Crystal record: Y3PAs2 (I4/mmm)

This crystal was built from Y3PSb2 (I4/mmm) by replacing Sb by As.

How was it computed?
We optimised the atoms and lattice with plane-wave r2SCAN in our DFT code, keeping the symmetry. We then ran the hybrid MN12-SX (VASP) on the result. For comparison we relaxed it with PBEsol (our DFT code) and the machine-learned potential PET-OMAD-S.

Computing times, on virtual CPUs of a shared AMD EPYC server
Method | k-points | One run
r2SCAN (our DFT code) | 9×9×9 | 56 s on 1 CPU
r2SCAN (VASP) | 9×9×9 | not given
PBEsol (our DFT code) | 9×9×9 | 43 s on 1 CPU
MS1 (VASP) | 9×9×9 | not given
TPSS (VASP) | 9×9×9 | not given
MN12-SX (VASP) | 8×8×8 | not given
HSE06 (our DFT code) | 9×9×9 | 45 s on 12 CPUs
PET-OMAD-S | n/a | under 1 s on 1 CPU
One run is the wall time to compute the 6-atom cell from scratch, at fixed geometry with those k-points, plus any analysis of its bands, orbitals and charges, which differs between methods. MN12-SX (VASP) takes its exact exchange from every second k-point along each axis.

The formation energy's elemental references include orthorhombic P. MN12-SX tends to make a metal's bands too wide and its moments too large, so a GGA is often nearer to measurement. MN12-SX is a screened hybrid meta-GGA of the Minnesota family, fitted to molecules and solids. The density of states is a broadened average over interpolated bands, and can be 20% or more from the value at the Fermi level itself.

Where are the atoms?
The crystal is tetragonal (I4/mmm). Its primitive cell in extended XYZ format, in Å:
6
Lattice="0 4.0867 0 4.0867 0 0 2.0433 2.0433 -8.665" pbc="T T T"
P 2.043 2.043 0
Y 0 0 0
Y 2.043 2.043 -2.847
Y 4.087 4.087 -5.818
As 2.043 2.043 -5.775
As 4.087 4.087 -2.89

What is known of its stability?
At 0 K, PBEsol finds no imaginary vibration at the zone centre.

What does the calculation predict?
Property | Method and value
Formation energy (eV/atom) | r2SCAN gives −1.853, PBEsol gives −1.617, PET-OMAD-S gives −1.621
Volume per atom (Å³) | r2SCAN gives 24.12, PBEsol gives 23.16, PET-OMAD-S gives 23.21
Bulk modulus (GPa) | PET-OMAD-S gives 83
Density of states within 0.4 eV of E_F (states/eV per atom) | r2SCAN gives 0.09, PBEsol gives 0.13, MN12-SX gives 0.04

It has no band gap in r2SCAN, and the states at the Fermi level are mainly Y d and As p. It has none in MN12-SX or HSE06 either.